Relaxed structures: Al5B2P7

In Al5B2P7, one Al atom in 10 (site 1 of 3) was replaced by In or Hg. All runs used one cell of 28 atoms, in which the atoms and the lattice relaxed.

In substituting for Al (site 1 of 3) in Al5B2P7 (Cm), 1 in 10, relaxed in r2SCAN (VASP):
28
Lattice="3.6639 0 5.3352 3.664 0 -5.3352 1.832 12.8868 -2.6676" pbc="T T T"
Al 3.664 7.519 -5.315
P 5.496 11.007 -4.317
P 5.502 3.324 -3.903
P 5.498 7.339 -3.9
B 5.477 1.708 -2.712
Al 5.496 9.336 -2.68
Al 1.832 5.368 -2.647
Al 5.497 5.35 -2.647
P 3.664 1.88 -1.649
P 3.666 5.548 -1.233
P 7.327 5.518 -1.227
P 3.67 9.563 -1.235
P 7.322 9.554 -1.233
In 3.663 0 -0.008
Al 7.327 3.511 -0.011
Al 3.664 3.551 -0.013
Al 3.665 7.536 0.02
B 3.645 11.179 -0.044
B 7.347 11.176 -0.044
P 5.496 11.114 1.073
P 5.49 3.333 1.435
P 5.495 7.369 1.441
P 1.752 0 1.582
P 5.575 0 1.582
B 5.515 1.711 2.624
Al 5.495 9.376 2.656
P 3.664 1.773 3.741
Al 3.664 0 5.326

In substituting for Al (site 1 of 3) in Al5B2P7 (Cm), 1 in 10, relaxed in PBEsol (GPAW) (doubtful: it relaxed to a cell whose proportions differ from the given one's by over 8%):
28
Lattice="3.6471 0 5.3336 3.6471 0 -5.3336 1.8236 12.8779 -2.6668" pbc="T T T"
Al 3.646 7.533 -5.316
P 5.471 11.008 -4.33
P 5.477 3.294 -3.896
P 5.472 7.328 -3.889
B 5.458 1.694 -2.705
Al 5.471 9.338 -2.684
Al 1.823 5.345 -2.65
Al 5.471 5.326 -2.65
P 3.648 1.87 -1.663
P 3.649 5.55 -1.222
P 7.293 5.518 -1.215
P 3.653 9.584 -1.229
P 7.288 9.574 -1.226
In 3.647 0 -0.011
Al 3.648 3.54 -0.017
Al 7.294 3.499 -0.015
Al 3.648 7.552 0.017
B 3.634 11.183 -0.038
B 7.307 11.18 -0.038
P 5.47 11.111 1.053
P 5.465 3.304 1.441
P 5.469 7.36 1.451
P 1.749 0 1.588
P 5.545 0 1.587
B 5.484 1.698 2.629
Al 5.47 9.379 2.651
P 3.647 1.767 3.72
Al 3.647 0 5.324

Hg substituting for Al (site 1 of 3) in Al5B2P7 (Cm), 1 in 10, relaxed in r2SCAN (VASP):
28
Lattice="3.6054 0 5.3876 3.6053 0 -5.3875 1.8026 12.8803 -2.6937" pbc="T T T"
Al 3.61 7.519 -5.379
B 3.635 11.166 -5.427
P 5.408 11.005 -4.352
P 5.415 3.317 -3.937
P 5.409 7.334 -3.925
B 1.833 1.714 -2.733
B 5.378 1.71 -2.732
Al 5.403 5.341 -2.685
Al 1.808 5.362 -2.685
Al 5.407 9.348 -2.722
P 3.605 1.875 -1.658
P 3.606 5.546 -1.231
P 7.21 5.515 -1.236
P 3.612 9.564 -1.243
P 7.203 9.552 -1.242
Hg 3.605 0 -0.027
Al 3.605 3.532 -0.028
Al 7.211 3.513 -0.017
Al 3.601 7.539 0.008
B 3.576 11.17 -0.038
P 5.408 11.1 1.078
P 5.401 3.328 1.452
P 5.407 7.365 1.457
P 1.723 0 1.639
P 5.488 0 1.637
Al 5.408 9.368 2.677
P 3.605 1.78 3.772
Al 3.606 0 5.336

Hg substituting for Al (site 1 of 3) in Al5B2P7 (Cm), 1 in 10, relaxed in PBEsol (GPAW) (doubtful: it relaxed to a cell whose proportions differ from the given one's by over 8%):
28
Lattice="3.5843 0 5.3913 3.5839 0 -5.391 1.792 12.8736 -2.6955" pbc="T T T"
Al 3.59 7.535 -5.386
B 3.608 11.172 -5.426
P 5.376 11.009 -4.368
P 5.384 3.288 -3.933
P 5.377 7.324 -3.914
B 1.816 1.702 -2.73
B 5.353 1.697 -2.729
Al 1.798 5.338 -2.691
Al 5.37 5.317 -2.691
Al 5.376 9.353 -2.73
P 3.584 1.864 -1.673
P 3.585 5.549 -1.218
P 7.167 5.518 -1.224
P 3.592 9.586 -1.237
P 7.16 9.574 -1.235
Hg 3.583 0 -0.032
Al 3.584 3.521 -0.034
Al 7.169 3.501 -0.022
Al 3.578 7.557 0.005
B 3.561 11.176 -0.034
P 5.376 11.099 1.06
P 5.368 3.3 1.46
P 5.375 7.356 1.471
P 1.721 0 1.644
P 5.447 0 1.642
Al 5.377 9.373 2.673
P 3.584 1.775 3.755
Al 3.585 0 5.341
